Relaxed structures: CdZn4Se3Te2

In CdZn4Se3Te2, a fraction x of the Cd atoms was replaced by Hg. Every composition used one cell of 20 atoms with 2 of these sites, and the atoms and the lattice relaxed.

CdZn4Se3Te2 (C2), relaxed in HSE06 (VASP):
{"group": "C2", "cell": {"a": 5.951, "b": 29.915, "c": 4.199, "beta": 134.86}, "sites": [["Cd", "2a", 0, 0.4971, 0], ["Se", "2b", 0, 0.1566, 0.5], ["Se", "2b", 0, 0.747, 0.5], ["Se", "2b", 0, 0.9432, 0.5], ["Te", "2b", 0, 0.3452, 0.5], ["Te", "2b", 0, 0.5585, 0.5], ["Zn", "2a", 0, 0.1108, 0], ["Zn", "2a", 0, 0.2923, 0], ["Zn", "2a", 0, 0.7016, 0], ["Zn", "2a", 0, 0.8977, 0]]}

CdZn4Se3Te2 (started in C2), relaxed in PBEsol (GPAW):
{"group": "Imm2", "cell": {"a": 4.152, "b": 4.171, "c": 29.495}, "sites": [["Cd", "2a", 0, 0, 0.4971], ["Se", "2b", 0, 0.5, 0.247], ["Se", "2b", 0, 0.5, 0.4431], ["Se", "2b", 0, 0.5, 0.6566], ["Te", "2b", 0, 0.5, 0.0586], ["Te", "2b", 0, 0.5, 0.8452], ["Zn", "2a", 0, 0, 0.1108], ["Zn", "2a", 0, 0, 0.2923], ["Zn", "2a", 0, 0, 0.7016], ["Zn", "2a", 0, 0, 0.8977]]}

CdZn4Se3Te2 (started in C2), relaxed in r2SCAN (VASP):
{"group": "Imm2", "cell": {"a": 4.183, "b": 4.204, "c": 29.755}, "sites": [["Cd", "2a", 0, 0, 0.503], ["Se", "2b", 0, 0.5, 0.3431], ["Se", "2b", 0, 0.5, 0.5573], ["Se", "2b", 0, 0.5, 0.7531], ["Te", "2b", 0, 0.5, 0.155], ["Te", "2b", 0, 0.5, 0.9409], ["Zn", "2a", 0, 0, 0.1027], ["Zn", "2a", 0, 0, 0.2983], ["Zn", "2a", 0, 0, 0.7078], ["Zn", "2a", 0, 0, 0.8887]]}

CdHgZn8Se6Te4 (C2), relaxed in PBEsol (GPAW):
{"group": "C2", "cell": {"a": 5.889, "b": 29.541, "c": 5.889, "beta": 90.25}, "sites": [["Cd", "2b", 0, 0.9956, 0.5], ["Hg", "2a", 0, 0.4991, 0], ["Se", "4c", 0.2492, 0.4425, 0.7508], ["Se", "4c", 0.2495, 0.6568, 0.7504], ["Se", "4c", 0.2498, 0.247, 0.7499], ["Te", "4c", 0.2448, 0.059, 0.7449], ["Te", "4c", 0.2498, 0.8449, 0.7499], ["Zn", "2a", 0, 0.1111, 0], ["Zn", "2a", 0, 0.2922, 0], ["Zn", "2a", 0, 0.7019, 0], ["Zn", "2a", 0, 0.8974, 0], ["Zn", "2b", 0, 0.2016, 0.5], ["Zn", "2b", 0, 0.3974, 0.5], ["Zn", "2b", 0, 0.6111, 0.5], ["Zn", "2b", 0, 0.7922, 0.5]]}

CdHgZn8Se6Te4 (C2), relaxed in r2SCAN (VASP):
{"group": "C2", "cell": {"a": 5.932, "b": 29.787, "c": 5.932, "beta": 90.27}, "sites": [["Cd", "2b", 0, 0.9954, 0.5], ["Hg", "2a", 0, 0.4992, 0], ["Se", "4c", 0.2486, 0.4422, 0.7514], ["Se", "4c", 0.2496, 0.657, 0.7503], ["Se", "4c", 0.2497, 0.2469, 0.75], ["Te", "4c", 0.2452, 0.0593, 0.7452], ["Te", "4c", 0.2497, 0.8448, 0.7497], ["Zn", "2a", 0, 0.1114, 0], ["Zn", "2a", 0, 0.2922, 0], ["Zn", "2a", 0, 0.7018, 0], ["Zn", "2a", 0, 0.8972, 0], ["Zn", "2b", 0, 0.2017, 0.5], ["Zn", "2b", 0, 0.3972, 0.5], ["Zn", "2b", 0, 0.6114, 0.5], ["Zn", "2b", 0, 0.792, 0.5]]}

HgZn4Se3Te2 (C2), relaxed in HSE06 (VASP):
{"group": "C2", "cell": {"a": 5.957, "b": 29.915, "c": 4.205, "beta": 134.88}, "sites": [["Hg", "2b", 0, 0.4975, 0.5], ["Se", "2a", 0, 0.1566, 0], ["Se", "2a", 0, 0.7469, 0], ["Se", "2a", 0, 0.9427, 0], ["Te", "2a", 0, 0.345, 0], ["Te", "2a", 0, 0.5587, 0], ["Zn", "2b", 0, 0.111, 0.5], ["Zn", "2b", 0, 0.2923, 0.5], ["Zn", "2b", 0, 0.7017, 0.5], ["Zn", "2b", 0, 0.8976, 0.5]]}

HgZn4Se3Te2 (started in C2), relaxed in PBEsol (GPAW):
{"group": "Imm2", "cell": {"a": 4.16, "b": 4.177, "c": 29.569}, "sites": [["Hg", "2a", 0, 0, 0.4975], ["Se", "2b", 0, 0.5, 0.247], ["Se", "2b", 0, 0.5, 0.442], ["Se", "2b", 0, 0.5, 0.657], ["Te", "2b", 0, 0.5, 0.0594], ["Te", "2b", 0, 0.5, 0.8447], ["Zn", "2a", 0, 0, 0.1114], ["Zn", "2a", 0, 0, 0.2921], ["Zn", "2a", 0, 0, 0.7018], ["Zn", "2a", 0, 0, 0.8971]]}

HgZn4Se3Te2 (C2), relaxed in r2SCAN (VASP):
{"group": "C2", "cell": {"a": 5.936, "b": 29.795, "c": 4.188, "beta": 134.87}, "sites": [["Hg", "2a", 0, 0.5026, 0], ["Se", "2b", 0, 0.0581, 0.5], ["Se", "2b", 0, 0.2531, 0.5], ["Se", "2b", 0, 0.843, 0.5], ["Te", "2b", 0, 0.4405, 0.5], ["Te", "2b", 0, 0.6553, 0.5], ["Zn", "2a", 0, 0.1029, 0], ["Zn", "2a", 0, 0.2982, 0], ["Zn", "2a", 0, 0.7079, 0], ["Zn", "2a", 0, 0.8885, 0]]}
